Relaxed structures: MoVSe4

The amount of Cl in MoVSe4 was varied, by putting it in place of one Se atom (next to 1 Mo and 2 V) in cells of 24 and 12 atoms. In each cell the atoms and the lattice relaxed.

Cl substituting for Se (next to 1 Mo and 2 V) in MoVSe4 (Pmma), 6.25% Cl, spin-polarized, relaxed in rVV10:
24
Lattice="0 6.6908 0 -0.0033 -3.3454 -5.8288 -12.8822 0 -0.0081" pbc="T T T"
Se -11.323 -1.673 -4.875
Se -8.01 -1.673 -4.876
V -3.214 -1.652 -4.877
Se -11.323 1.673 -4.875
Se -8.01 1.673 -4.876
V -3.214 1.652 -4.877
Se -4.849 0 -3.953
Mo -9.664 0 -3.877
Se -1.58 0 -3.933
Mo -9.664 3.345 -3.877
Se -4.834 3.345 -3.942
Cl -1.681 3.345 -3.938
Mo -3.223 0 -1.967
Mo -3.211 3.345 -1.956
Se -11.295 0 -1.899
Se -8.031 0 -1.901
Se -11.295 3.345 -1.897
Se -8.033 3.345 -1.9
V -9.663 1.672 -0.967
Se -1.56 1.668 -0.957
V -9.663 5.019 -0.967
Se -1.56 5.023 -0.957
Se -4.865 1.685 -0.949
Se -4.865 5.006 -0.949

Cl substituting for Se (next to 1 Mo and 2 V) in MoVSe4 (Pmma), 6.25% Cl, spin-polarized, relaxed in r2SCAN+rVV10 (doubtful):
24
Lattice="0 6.597 0 -0.0023 -3.2985 -5.7601 -12.8614 0 -0.0058" pbc="T T T"
Se -11.27 -1.65 -4.815
Se -8.024 -1.649 -4.817
V -3.214 -1.616 -4.8
Se -8.024 1.649 -4.817
V -3.214 1.616 -4.8
Se -11.27 1.65 -4.815
Se -4.832 0 -3.904
Se -1.593 0 -3.882
Se -4.799 3.299 -3.885
Cl -1.697 3.299 -3.876
Mo -9.646 0 -3.829
Mo -9.644 3.299 -3.828
Mo -3.221 0 -1.955
Se -11.255 0 -1.883
Se -8.035 0 -1.885
Se -11.255 3.299 -1.882
Se -8.035 3.299 -1.883
Mo -3.207 3.299 -1.923
V -9.644 1.649 -0.974
V -9.644 4.948 -0.974
Se -1.591 1.637 -0.943
Se -4.831 1.657 -0.939
Se -4.831 4.94 -0.939
Se -1.591 4.96 -0.943

Cl substituting for Se (next to 1 Mo and 2 V) in MoVSe4 (Pmma), 12.5% Cl, spin-polarized, relaxed in rVV10:
12
Lattice="0 3.3342 0 0.0133 0 5.8045 12.8837 0 0.0329" pbc="T T T"
Se 1.555 1.667 0.968
Se 4.883 1.667 0.96
V 9.682 1.667 0.96
Se 8.05 0 1.892
Cl 11.226 0 1.908
Mo 3.225 0 1.958
Se 1.601 0 3.938
Se 4.854 0 3.932
Mo 9.688 0 3.877
V 3.232 1.667 4.873
Se 8.036 1.667 4.888
Se 11.352 1.667 4.87

Cl substituting for Se (next to 1 Mo and 2 V) in MoVSe4 (Pmma), 12.5% Cl, spin-polarized, relaxed in r2SCAN+rVV10 (doubtful):
12
Lattice="0 3.2832 0 0.0081 0 5.7288 12.8683 0 0.0209" pbc="T T T"
Se 4.842 1.642 0.949
V 9.664 1.642 0.943
Se 1.592 1.642 0.956
Mo 3.222 0 1.945
Se 8.064 0 1.862
Cl 11.189 0 1.884
Mo 9.669 0 3.822
Se 1.602 0 3.874
Se 4.842 0 3.871
V 3.224 1.642 4.765
Se 8.046 1.642 4.822
Se 11.301 1.642 4.805
